Relaxed structures: TaNbC2

The Nb and Ta atoms of TaNbC2 were arranged in different patterns on the sites that they share. All patterns used one cell of 16 atoms with 8 of these sites, and the atoms and the lattice relaxed.

TaNbC2 (Imma), relaxed in PBEsol (GPAW):
{"group": "Imma", "cell": {"a": 6.284, "b": 8.887, "c": 6.285}, "sites": [["C", "4e", 0, 0.25, 0.0021], ["C", "4e", 0, 0.25, 0.4979], ["C", "8g", 0.25, 0.001, 0.25], ["Nb", "4a", 0, 0, 0], ["Nb", "4d", 0.25, 0.25, 0.75], ["Ta", "4b", 0, 0, 0.5], ["Ta", "4c", 0.25, 0.25, 0.25]]}

TaNbC2 (Fd-3m), relaxed in PBEsol (GPAW):
{"group": "Fd-3m", "origin": 2, "cell": {"a": 8.888}, "sites": [["C", "32e", 0.001, 0.001, 0.749], ["Nb", "16c", 0, 0, 0], ["Ta", "16d", 0, 0, 0.5]]}
